Relaxed structures: Ag2AsS3

In Ag2AsS3, one S atom in 15 (next to 2 Ag and 2 As) was replaced by Cl, Se or Te. All runs used one cell of 30 atoms, in which the atoms and the lattice relaxed.

Ag2AsS3 (Cm), relaxed in r2SCAN:
{"group": "Cm", "cell": {"a": 6.98, "b": 11.458, "c": 4.338, "beta": 128.41}, "sites": [["Ag", "4b", 0.0038, 0.3441, 0.004], ["As", "2a", 0.4834, 0.5, 0.9833], ["S", "2a", 0.1657, 0, 0.6656], ["S", "4b", 0.2447, 0.3447, 0.7446]]}

Ag2AsS3 (Cm), relaxed in PBEsol:
{"group": "Cm", "cell": {"a": 6.833, "b": 11.383, "c": 4.326, "beta": 129.24}, "sites": [["Ag", "4b", 0.0051, 0.3416, 0.0053], ["As", "2a", 0.4876, 0.5, 0.9874], ["S", "2a", 0.1726, 0, 0.6723], ["S", "4b", 0.2379, 0.3427, 0.7379]]}

Ag2AsS3 (started in Cm), relaxed in HSE06:
{"group": "Imm2", "cell": {"a": 4.294, "b": 11.503, "c": 5.595}, "sites": [["Ag", "4d", 0, 0.1555, 0.001], ["As", "2b", 0, 0.5, 0.9811], ["S", "2a", 0, 0, 0.6631], ["S", "4d", 0, 0.346, 0.7499]]}

Cl substituting for S (next to 2 Ag and 2 As) in Ag2AsS3 (Cm), 1 in 15, relaxed in r2SCAN:
30
Lattice="-6.4752 5.7583 -2.4778 6.4752 5.7583 2.4778 2.5592 5.7583 -8.4433" pbc="T T T"
Ag 2.33 9.352 -8.529
Ag 2.33 13.682 -8.529
Ag -1.661 9.716 -8.25
S 4.619 9.716 -7.253
S 4.619 13.318 -7.253
S -3.919 9.813 -7.099
S 0.44 9.715 -6.876
S 0.44 13.319 -6.876
As 4.662 11.517 -5.986
Ag 4.814 7.56 -5.772
Ag -4.072 7.804 -5.607
As 0.526 11.517 -5.562
Ag 0.097 7.705 -5.327
S 2.756 11.517 -4.724
S 6.328 11.517 -4.662
S 2.556 7.462 -4.621
S -2.052 7.618 -4.024
As 2.151 5.758 -3.264
Ag 2.403 9.471 -3.129
As -2.127 5.758 -2.859
Ag 6.572 9.57 -2.849
Ag -2.109 9.449 -2.138
Cl 4.084 5.758 -1.908
S 0.324 1.733 -1.677
S -4.099 5.758 -1.694
S 0.324 9.784 -1.677
S 4.424 9.657 -1.547
S -0.592 5.758 -1.399
As 0.237 11.517 -0.28
Ag 4.366 7.826 0.34

Cl substituting for S (next to 2 Ag and 2 As) in Ag2AsS3 (Cm), 1 in 15, relaxed in PBEsol:
30
Lattice="-6.5408 5.7393 -2.5577 6.5408 5.7393 2.5577 2.2791 5.7393 -7.9159" pbc="T T T"
S -1.912 11.479 -9.517
Ag -2.042 9.594 -7.776
S 4.38 9.644 -6.783
S 4.38 13.313 -6.783
S -4.301 9.774 -6.708
S 0.138 9.713 -6.569
S 0.138 13.245 -6.569
As 4.462 11.479 -5.549
Ag -0.012 7.572 -5.263
Ag -4.272 7.716 -5.343
Ag 4.499 7.624 -5.218
As 0.261 11.479 -5.193
S 6.381 11.479 -4.441
S 2.558 11.479 -4.337
S 2.24 7.444 -4.15
S -2.171 7.603 -3.985
As -2.254 5.739 -2.819
Ag 2.268 9.502 -2.785
As 2.083 5.739 -2.704
Ag 6.529 9.646 -2.705
As -6.432 5.739 -2.559
Ag -2.125 9.307 -2.114
Cl 4.305 5.739 -1.78
S -0.368 5.739 -1.676
S 0.171 1.712 -1.452
S 0.171 9.767 -1.452
S 4.37 9.614 -1.427
Ag -0.129 3.79 -0.12
Ag -0.129 7.688 -0.12
Ag 4.416 7.911 0.444

Se substituting for S (next to 2 Ag and 2 As) in Ag2AsS3 (Cm), 1 in 15, relaxed in r2SCAN (doubtful: the cells may differ in a second way, such as a distortion that only some of them made, so their differences needn't come from the stated change):
30
Lattice="-6.5829 5.7691 -2.6975 6.5829 5.7691 2.6975 2.2252 5.7691 -8.1694" pbc="T T T"
S -2.434 11.538 -9.949
Ag -2.208 9.731 -8.08
S 0.053 9.788 -6.941
S 0.053 13.288 -6.941
S -4.415 9.716 -6.818
S 4.332 9.755 -6.766
S 4.332 13.322 -6.766
As 0.067 11.538 -5.578
Ag 0.025 7.663 -5.53
Ag -4.277 7.573 -5.354
Ag 4.375 7.576 -5.383
As 4.356 11.538 -5.433
S 2.175 11.538 -4.539
S 6.942 11.538 -4.546
S -2.083 7.526 -4.111
S 2.168 7.591 -4.12
As 2.145 5.769 -2.91
Ag 6.608 9.645 -2.833
As -2.109 5.769 -2.75
Ag 2.305 9.735 -2.656
Ag -2.31 9.542 -2.531
S 0.189 5.769 -1.773
Se 4.178 5.769 -1.676
S 0.017 1.776 -1.512
S 0.017 9.762 -1.512
S 4.5 9.782 -1.413
As 0.024 11.538 -0.211
Ag 0.033 3.861 -0.051
Ag 0.033 7.677 -0.051
Ag 4.273 7.765 0.166

Se substituting for S (next to 2 Ag and 2 As) in Ag2AsS3 (Cm), 1 in 15, relaxed in PBEsol:
30
Lattice="-6.5444 5.7115 -2.6389 6.5444 5.7115 2.6389 2.1782 5.7115 -7.9088" pbc="T T T"
S -2.226 11.423 -9.637
Ag -2.193 9.611 -7.87
S -4.397 9.621 -6.703
S 0.009 9.629 -6.705
S 0.009 13.217 -6.705
S 4.334 9.634 -6.629
S 4.334 13.212 -6.629
As 0.034 11.423 -5.389
Ag -4.331 7.533 -5.275
Ag -0.039 7.532 -5.285
As 4.361 11.423 -5.29
Ag 4.352 7.523 -5.231
S 2.162 11.423 -4.374
S 6.569 11.423 -4.385
S 2.147 7.514 -4.064
S -2.183 7.498 -4.015
As 2.13 5.711 -2.768
As -2.189 5.711 -2.678
Ag 2.214 9.601 -2.636
Ag 6.505 9.603 -2.646
Ag -2.183 9.477 -2.455
S 0.052 5.711 -1.742
Se 4.339 5.711 -1.624
S 0.043 1.791 -1.394
S 0.043 9.631 -1.394
S 4.362 9.636 -1.376
As 0.018 11.423 -0.072
Ag 0.018 3.897 0.003
Ag 0.018 7.526 0.003
Ag 4.362 7.657 0.184

Se substituting for S (next to 2 Ag and 2 As) in Ag2AsS3 (Cm), 1 in 15, relaxed in HSE06 (doubtful: the cells may differ in a second way, such as a distortion that only some of them made, so their differences needn't come from the stated change):
30
Lattice="-6.5291 5.7791 -2.7703 6.5291 5.7791 2.7703 2.1986 5.7791 -8.3693" pbc="T T T"
S -2.435 11.558 -10.191
Ag -2.218 9.729 -8.307
S 0.037 9.806 -7.084
S 0.037 13.31 -7.084
S -4.388 9.744 -6.954
S 4.32 9.792 -6.925
S 4.32 13.325 -6.925
As 0.056 11.558 -5.752
Ag 0.028 7.663 -5.657
As 4.325 11.558 -5.595
Ag -4.275 7.553 -5.504
Ag 4.311 7.608 -5.537
S 2.121 11.558 -4.686
S 6.852 11.558 -4.655
S -2.089 7.525 -4.196
S 2.141 7.594 -4.183
As 2.132 5.779 -2.981
Ag 6.557 9.675 -2.886
As -2.103 5.779 -2.84
Ag -2.261 9.593 -2.657
Ag 2.254 9.784 -2.733
S 0.192 5.779 -1.846
Se 4.209 5.779 -1.779
S 0.015 1.772 -1.471
S 0.015 9.786 -1.471
S 4.44 9.813 -1.426
As 0.014 11.558 -0.191
Ag 0.046 3.917 -0.032
Ag 0.046 7.641 -0.032
Ag 4.268 7.745 0.113

Te substituting for S (next to 2 Ag and 2 As) in Ag2AsS3 (Cm), 1 in 15, relaxed in r2SCAN (doubtful: the cells may differ in a second way, such as a distortion that only some of them made, so their differences needn't come from the stated change):
30
Lattice="-6.6549 5.7825 -2.7039 6.6549 5.7825 2.7039 2.2313 5.7825 -8.1445" pbc="T T T"
S -2.49 11.565 -9.89
Ag -2.297 9.723 -8.034
S 0.035 9.792 -6.996
S 0.035 13.338 -6.996
S -4.542 9.74 -6.853
S 4.403 9.791 -6.743
S 4.403 13.339 -6.743
As 0.113 11.565 -5.675
Ag -0.054 7.674 -5.541
Ag -4.324 7.587 -5.399
As 4.429 11.565 -5.383
Ag 4.358 7.624 -5.33
S 2.163 11.565 -4.571
S 6.958 11.565 -4.554
S -2.157 7.546 -4.102
S 2.112 7.608 -4.149
As 2.072 5.783 -2.925
As -2.182 5.783 -2.751
Ag 6.601 9.674 -2.837
Ag 2.331 9.761 -2.695
Ag -2.256 9.481 -2.402
S 0.107 5.783 -1.806
Te 4.394 5.783 -1.609
S 0.079 1.789 -1.458
S 0.079 9.776 -1.458
S 4.498 9.802 -1.398
As 0.039 11.565 -0.175
Ag 0.079 3.912 -0.015
Ag 0.079 7.653 -0.015
Ag 4.399 7.866 0.302

Te substituting for S (next to 2 Ag and 2 As) in Ag2AsS3 (Cm), 1 in 15, relaxed in PBEsol:
30
Lattice="-6.6126 5.7335 -2.6306 6.6126 5.7335 2.6306 2.2013 5.7335 -7.8845" pbc="T T T"
S -2.229 11.467 -9.61
Ag -2.214 9.646 -7.831
S -4.472 9.653 -6.754
S 0.035 9.661 -6.74
S 0.035 13.273 -6.74
S 4.362 9.68 -6.584
S 4.362 13.253 -6.584
As 0.096 11.467 -5.448
Ag -4.363 7.586 -5.294
Ag -0.101 7.574 -5.293
Ag 4.399 7.554 -5.201
As 4.414 11.467 -5.228
S 2.172 11.467 -4.373
S 6.622 11.467 -4.386
S 2.14 7.548 -4.124
S -2.229 7.531 -3.995
As 2.089 5.733 -2.849
As -2.233 5.733 -2.667
Ag 2.249 9.615 -2.663
Ag 6.512 9.627 -2.663
Ag -2.193 9.385 -2.275
S 0.078 5.733 -1.771
Te 4.38 5.733 -1.489
S 0.086 1.784 -1.382
S 0.085 9.683 -1.382
S 4.384 9.669 -1.364
Ag 0.05 3.913 -0.028
Ag 0.05 7.553 -0.028
As 0.037 11.467 -0.036
Ag 4.419 7.816 0.356

Te substituting for S (next to 2 Ag and 2 As) in Ag2AsS3 (Cm), 1 in 15, relaxed in HSE06 (doubtful: the cells may differ in a second way, such as a distortion that only some of them made, so their differences needn't come from the stated change):
30
Lattice="-6.6104 5.8013 -2.7623 6.6104 5.8013 2.7623 2.2217 5.8013 -8.3335" pbc="T T T"
S -2.484 11.603 -10.137
Ag -2.279 9.76 -8.257
S 0.044 9.838 -7.118
S 0.044 13.367 -7.118
S 4.384 9.838 -6.882
S 4.384 13.368 -6.882
As 0.119 11.603 -5.812
Ag -0.015 7.7 -5.657
Ag -4.332 7.6 -5.505
Ag 4.332 7.644 -5.495
As 4.402 11.603 -5.531
S 2.124 11.603 -4.693
S 6.934 11.603 -4.652
S 2.119 3.984 -4.205
S -2.139 7.552 -4.194
S 2.119 7.619 -4.205
As 2.072 5.801 -2.994
Ag 6.595 9.704 -2.894
As -2.157 5.801 -2.842
Ag 2.278 9.804 -2.743
Ag -2.25 9.524 -2.528
S 0.118 5.801 -1.877
Te 4.374 5.801 -1.68
S 0.055 1.784 -1.44
S 0.055 9.819 -1.44
S 4.471 9.852 -1.432
As 0.026 11.603 -0.173
Ag 0.088 3.952 -0.016
Ag 0.088 7.65 -0.016
Ag 4.36 7.88 0.234
